Trigonal Ba3ScNiO6 from first principles

The starting structure is that of Sr3ScNiO6 (R-3c), with Sr replaced by Ba.

Method
VASP relaxed the atoms and the lattice in PBE+U, with PBE PAW potentials (O, Sc_sv, Ni_pv, Ba_sv_GW), a 520 eV cutoff, Gaussian smearing of 0.05 eV, U = 6.2 eV on Ni d and 3×3×3 k-points along the computed cell's own vectors. r2SCAN was run once at that geometry, with no U, from the same starting spins. The spins are collinear and spin–orbit coupling is left out, so no moment has an orbital part. An atom's moment is the part within a sphere round it, so the atoms' moments needn't add up to the cell's. In a test, such moments on V to Ni lay typically 0.2 to 0.4 μB from measured ordered moments. In a test, a search of spin orders like the one below ended with antiparallel spins for three in four known antiferromagnets, and with parallel ones for seven in eight ferromagnets.

Computing times, on virtual CPUs of a shared Intel Xeon server
Method | k-points | Work | Runs | Total CPU time
PBE+U (VASP) | 3×3×3 | 1 cell of 22 atoms, relaxed | 8 | 3.9 h
r2SCAN (VASP) | 3×3×3 | 1 cell of 22 atoms, fixed geometry | 1 | 41 min
A total includes any relaxation, mostly from another method's geometry, and further runs for band edges, spin states, other properties or references, whose cells and meshes can differ.

In a metal, r2SCAN tends to overstate moments. The PBE+U formation energy is against the pure elements, each relaxed by the same method but with no U on Ni. It includes the fitted corrections of Wang et al. (2021) that the Materials Project uses: −0.687 eV for each O and −2.541 eV for each Ni. In a test on known compounds, such values lay typically 0.05 eV per atom from measured enthalpies, and over 0.18 in one case of ten. It doesn't show whether the crystal is stable against other compounds.

Structure
The crystal is trigonal, R-3c (No. 167, hexagonal axes), with a = 10.266 Å, c = 11.196 Å. These and the sites are of the conventional cell, and the computed one has 22 atoms.

Element | Site | Position | Spin moment in PBE+U (μB) | Spin moment in r2SCAN (μB)
O | 36f | 0.1641, 0.1444, 0.1192 | −0.07 | −0.01
Sc | 6a | 0, 0, 1/4 | 0.01 | 0.00
Ni | 6b | 0, 0, 0 | 1.51 | 1.04
Ba | 18e | 0, 0.6311, 1/4 | 0.00 | 0.00

Results
Property | Method and value
Net spin moment of the 22-atom cell | PBE+U gives 2.00 μB, r2SCAN gives 2.00 μB
Formation energy | PBE+U gives −2.790 eV/atom
Volume | PBE+U gives 15.48 Å³ per atom

In PBE+U the state given has parallel spins, and no gap or one of under 0.1 eV. Its spins started with sizes of 3 μB on Ni. The crystal was first relaxed from a start with parallel spins, and one other pattern of signs was then tried at that geometry. The first state is the one given. The other had antiparallel spins that cancel, and lay 15 meV per atom of Ni above it. An order that wasn't tried may lie lower. The relaxation kept the symmetry of the atoms and their starting spins. Any distortions of under 0.02 Å were then averaged out.